Crystal record: Fe3Ni2In8 (I-42m)

The starting structure is that of Fe5Al8 (I-43m), with the Fe on one of its sites replaced by Ni, and Al replaced by In.

VASP relaxed the atoms and the lattice in PBE, with PBE PAW potentials (Fe_pv, Ni_pv, In_d), a 520 eV cutoff, Gaussian smearing of 0.1 eV and 4×4×4 k-points along the computed cell's own vectors. The spins are collinear and spin–orbit coupling is left out, so no moment has an orbital part. An atom's moment is the part within a sphere round it, so the atoms' moments needn't add up to the cell's. In a test, such moments on V to Ni lay typically 0.2 to 0.4 μB from measured ordered moments. In a test, a search of spin orders like the one below ended with antiparallel spins for three in four known antiferromagnets, and with parallel ones for seven in eight ferromagnets.

Computing times, on virtual CPUs of a shared Intel Xeon server
Method | k-points | Work | Runs | Total CPU time
PBE (VASP) | 4×4×4 | 1 cell of 26 atoms, relaxed | 6 | 11 h
A total includes any relaxation, mostly from another method's geometry, and further runs for band edges, spin states, other properties or references, whose cells and meshes can differ.

A machine-learned potential finds that the relaxed structure, once disturbed, distorts and gains about 22 meV per atom or more. The atoms moved far, or the cell changed much in shape, as it relaxed. So its bonds may not be those of the starting structure. The relaxed crystal lies within 0.1 Å of the higher symmetry I-43m. In a test of crystals so near a higher symmetry, about one in twenty had stopped over 1 meV per atom short of its minimum. The PBE formation energy is against the pure elements, each relaxed by the same method, and has no fitted corrections. In a test on known compounds, such values lay typically 0.05 eV per atom from measured enthalpies, and over 0.18 in one case of ten.

The crystal is tetragonal (I-42m). Its 26-atom cell in fractional coordinates:
a, b, c = 8.633, 8.633, 8.633 Å; α, β, γ = 109.59°, 109.59°, 109.24°
Fe 0 0.6251 0.6251
Fe 0.3749 0 0.3749
Fe 0.3719 0.3719 0
Fe 0 0.3749 0.3749
Fe 0.6251 0 0.6251
Fe 0.6281 0.6281 0
Ni 0.7198 0.9999 0
Ni 0.9999 0.7198 0
Ni 0.0001 0.0001 0.7199
Ni 0.2802 0.2802 0.2801
In 0.2372 0.9985 0
In 0.9985 0.2372 0
In 0.0015 0.0015 0.2387
In 0.7628 0.7628 0.7613
In 0.2568 0.6315 0
In 0.6252 0.3691 0.3686
In 0.2567 0.0006 0.6314
In 0.6315 0.2568 0
In 0.0006 0.2567 0.6314
In 0.3691 0.6252 0.3686
In 0.3685 0.3685 0.6253
In 0.9994 0.6309 0.2561
In 0.6309 0.9994 0.2561
In 0.7432 0.7432 0.3747
In 0.3748 0.7433 0.7439
In 0.7433 0.3748 0.7439

Spin moments in μB, in the same order of atoms:
PBE: 2.50 2.50 −2.57 2.50 2.50 −2.57 −0.01 −0.01 −0.01 −0.01 −0.01 −0.01 −0.01 −0.01 0.00 −0.03 −0.03 0.00 −0.03 −0.03 0.00 −0.03 −0.03 0.00 −0.03 −0.03

Net spin moment of the 26-atom cell: PBE gives 4.27 μB
Formation energy: PBE gives 0.215 eV/atom
Volume: PBE gives 19.05 Å³ per atom

In PBE the state given has antiparallel spins that don't cancel, and no gap or one of under 0.1 eV. Its spins started with sizes of 3 μB on Fe. The crystal was first relaxed from a start with parallel spins, and two other patterns of signs were then tried at that geometry. The lower lay 24 meV per atom of Fe below the first state, so it was relaxed in its turn and is the one given. The first had parallel spins, with a net moment of 13.30 μB for this cell. An order that wasn't tried may lie lower. The relaxation kept the symmetry of the atoms and their starting spins. Any distortions of under 0.02 Å were then averaged out. The crystal started in the space group I-43m and ended in I-42m. That change may belong to this one state at 0 K, and need not be seen in a sample.

As the formation energy is positive, the crystal is unstable against its elements in this method.